Relaxed structures: Ga2AsSb

In Ga2AsSb, one Ga atom in 16 (site 4 of 4) was replaced by Cd or Sn. All runs used one cell of 32 atoms, in which the atoms and the lattice relaxed.

Cd substituting for Ga (site 4 of 4) in Ga2AsSb (P1), 1 in 16, relaxed in r2SCAN:
32
Lattice="-6.9511 -6.2309 0.0016 -5.6907 2.0827 -7.1918 1.254 -8.2952 -7.1732" pbc="T T T"
Ga -8.298 -10.37 -12.444
Sb -5.697 -6.205 -12.1
Ga -4.986 -8.293 -10.664
Ga -4.936 -4.131 -10.661
As -9.444 -10.392 -10.273
As -2.528 -8.323 -10.294
As -9.436 -6.173 -10.284
Ga -8.776 -8.278 -9.104
Ga -1.83 -6.252 -9.077
Ga -8.769 -4.124 -9.022
As -6.355 -8.316 -8.595
As -6.329 -4.136 -8.594
As -6.367 -12.455 -8.549
Ga -5.757 -10.373 -7.289
Ga -5.804 -6.235 -7.331
Ga -5.781 -2.044 -7.336
Sb -3.235 -6.269 -6.858
Sb -3.209 -2.029 -6.87
Sb -3.172 -10.363 -6.752
Sb -10.141 -4.168 -6.75
Ga -2.622 -8.259 -5.271
Ga -9.561 -6.261 -5.276
Cd -2.625 -4.146 -5.216
Sb -6.858 -10.371 -4.897
Sb -6.946 -6.225 -4.919
Sb -6.934 -2.089 -4.928
Ga -6.187 -8.295 -3.475
Ga -6.252 -4.155 -3.43
As -3.851 -4.152 -2.957
Ga -3.089 -2.071 -1.861
As -0.653 -2.062 -1.427
Ga -0.087 -0.008 -0.121

Cd substituting for Ga (site 4 of 4) in Ga2AsSb (P1), 1 in 16, relaxed in PBEsol:
32
Lattice="-6.9307 -6.2082 -0.0001 -5.6756 2.0751 -7.1691 1.2481 -8.2644 -7.1484" pbc="T T T"
Ga -8.279 -10.332 -12.405
Sb -5.686 -6.181 -12.063
Ga -4.975 -8.262 -10.63
Ga -4.924 -4.116 -10.627
As -2.526 -8.29 -10.257
As -9.421 -10.355 -10.238
As -9.411 -6.15 -10.247
Ga -8.751 -8.249 -9.077
Ga -1.825 -6.23 -9.046
Ga -8.743 -4.107 -8.993
As -6.338 -8.286 -8.567
As -6.311 -4.119 -8.567
As -6.349 -12.41 -8.521
Ga -5.742 -10.336 -7.267
Ga -5.79 -6.212 -7.308
Ga -5.765 -2.035 -7.313
Sb -3.226 -6.237 -6.832
Sb -3.198 -2.032 -6.844
Sb -3.165 -10.324 -6.731
Sb -10.112 -4.155 -6.731
Ga -2.619 -8.226 -5.254
Ga -9.535 -6.243 -5.26
Cd -2.619 -4.132 -5.197
Sb -6.847 -10.332 -4.884
Sb -6.927 -6.202 -4.906
Sb -6.916 -2.081 -4.916
Ga -6.168 -8.265 -3.464
Ga -6.234 -4.139 -3.421
As -3.837 -4.134 -2.953
Ga -3.079 -2.061 -1.855
As -0.651 -2.054 -1.423
Ga -0.085 -0.009 -0.12

Cd substituting for Ga (site 4 of 4) in Ga2AsSb (P1), 1 in 16, relaxed in HSE06:
32
Lattice="-6.9749 -6.2186 0.0004 -5.7068 2.0735 -7.232 1.2498 -8.2709 -7.2108" pbc="T T T"
Ga -8.329 -10.345 -12.508
Sb -5.716 -6.19 -12.171
Ga -5.01 -8.275 -10.72
Ga -4.958 -4.122 -10.718
As -2.544 -8.301 -10.351
As -9.482 -10.368 -10.335
As -9.471 -6.16 -10.342
Ga -8.805 -8.261 -9.155
Ga -1.838 -6.235 -9.125
Ga -8.801 -4.117 -9.068
As -6.393 -12.423 -8.597
As -6.378 -8.297 -8.644
As -6.354 -4.129 -8.644
Ga -5.831 -6.221 -7.367
Ga -5.805 -2.046 -7.372
Ga -5.78 -10.348 -7.323
Sb -3.252 -6.25 -6.906
Sb -3.223 -2.027 -6.92
Sb -3.186 -10.326 -6.794
Sb -10.176 -4.167 -6.795
Ga -2.628 -8.227 -5.285
Ga -9.589 -6.258 -5.295
Cd -2.632 -4.134 -5.233
Sb -6.971 -6.214 -4.951
Sb -6.958 -2.087 -4.96
Sb -6.885 -10.347 -4.932
Ga -6.215 -8.28 -3.493
Ga -6.278 -4.15 -3.449
As -3.868 -4.142 -2.979
Ga -3.099 -2.07 -1.866
As -0.655 -2.058 -1.435
Ga -0.089 -0.01 -0.118

Sn substituting for Ga (site 4 of 4) in Ga2AsSb (P1), 1 in 16, relaxed in r2SCAN:
32
Lattice="-6.9258 -6.3148 0.0266 -5.6555 2.123 -7.1802 1.2912 -8.4246 -7.1877" pbc="T T T"
Ga -8.236 -10.515 -12.446
Sb -5.615 -6.309 -12.09
Ga -4.915 -8.41 -10.663
Ga -4.905 -4.235 -10.641
As -9.376 -10.527 -10.258
As -2.46 -8.425 -10.28
As -9.38 -6.292 -10.253
Ga -8.693 -8.416 -9.097
Ga -1.76 -6.316 -9.112
Ga -8.713 -4.224 -9.007
As -6.27 -12.638 -8.551
As -6.273 -8.415 -8.578
As -6.274 -4.194 -8.567
Ga -5.714 -10.52 -7.337
Ga -5.791 -6.308 -7.308
Ga -5.796 -2.082 -7.306
Sb -3.18 -6.433 -6.854
Sb -3.182 -1.972 -6.863
Sb -3.133 -10.53 -6.746
Sb -10.087 -4.194 -6.73
Sn -2.593 -4.2 -5.282
Ga -2.581 -8.442 -5.25
Ga -9.517 -6.277 -5.232
Sb -6.737 -10.53 -4.871
Sb -6.894 -6.314 -4.885
Sb -6.904 -2.094 -4.887
Ga -6.237 -4.203 -3.456
Ga -6.179 -8.39 -3.432
As -3.8 -4.208 -2.942
Ga -3.065 -2.059 -1.843
As -0.63 -2.097 -1.394
Ga -0.098 0 -0.123

Sn substituting for Ga (site 4 of 4) in Ga2AsSb (P1), 1 in 16, relaxed in PBEsol:
32
Lattice="-6.9047 -6.295 0.0279 -5.6376 2.1172 -7.1571 1.2908 -8.4005 -7.1672" pbc="T T T"
Ga -8.21 -10.483 -12.408
Sb -5.596 -6.291 -12.056
Ga -4.896 -8.384 -10.63
Ga -4.888 -4.225 -10.608
As -9.346 -10.496 -10.224
As -2.45 -8.399 -10.245
As -9.35 -6.275 -10.215
Ga -8.664 -8.393 -9.068
Ga -1.749 -6.297 -9.084
Ga -8.683 -4.211 -8.979
As -6.249 -8.388 -8.551
As -6.244 -12.601 -8.526
As -6.251 -4.179 -8.539
Ga -5.695 -10.488 -7.317
Ga -5.775 -6.287 -7.284
Ga -5.781 -2.076 -7.28
Sb -3.169 -6.419 -6.837
Sb -3.172 -1.96 -6.845
Sb -3.12 -10.499 -6.728
Sb -10.054 -4.18 -6.71
Sn -2.583 -4.188 -5.269
Ga -2.574 -8.418 -5.231
Ga -9.487 -6.256 -5.211
Sb -6.71 -10.499 -4.858
Sb -6.872 -6.296 -4.869
Sb -6.886 -2.086 -4.87
Ga -6.159 -8.366 -3.42
Ga -6.215 -4.189 -3.447
As -3.786 -4.196 -2.93
Ga -3.054 -2.053 -1.838
As -0.625 -2.091 -1.388
Ga -0.098 0 -0.123

Sn substituting for Ga (site 4 of 4) in Ga2AsSb (P1), 1 in 16, relaxed in HSE06:
32
Lattice="-6.9587 -6.3471 -0.009 -5.6912 2.1031 -7.1824 1.2618 -8.4694 -7.197" pbc="T T T"
Ga -8.311 -10.598 -12.488
Sb -5.679 -6.363 -12.105
Ga -4.978 -8.474 -10.688
Ga -4.96 -4.287 -10.656
As -9.46 -10.6 -10.297
As -2.517 -8.475 -10.292
As -9.457 -6.352 -10.279
Ga -8.763 -8.488 -9.132
Ga -1.8 -6.366 -9.124
Ga -8.77 -4.277 -9.043
As -6.338 -12.712 -8.585
As -6.338 -8.476 -8.599
As -6.329 -4.239 -8.579
Ga -5.766 -10.589 -7.373
Ga -5.838 -6.364 -7.334
Ga -5.833 -2.125 -7.318
Sb -3.223 -6.469 -6.859
Sb -3.217 -2.005 -6.852
Sb -3.182 -10.584 -6.772
Sb -10.146 -4.236 -6.762
Ga -2.613 -8.495 -5.276
Ga -9.569 -6.328 -5.274
Sn -2.609 -4.24 -5.303
Sb -6.793 -10.58 -4.905
Sb -6.943 -6.353 -4.913
Sb -6.947 -2.117 -4.902
Ga -6.225 -8.436 -3.469
Ga -6.275 -4.236 -3.489
As -3.825 -4.23 -2.977
Ga -3.08 -2.08 -1.864
As -0.642 -2.108 -1.39
Ga -0.093 -0.005 -0.125
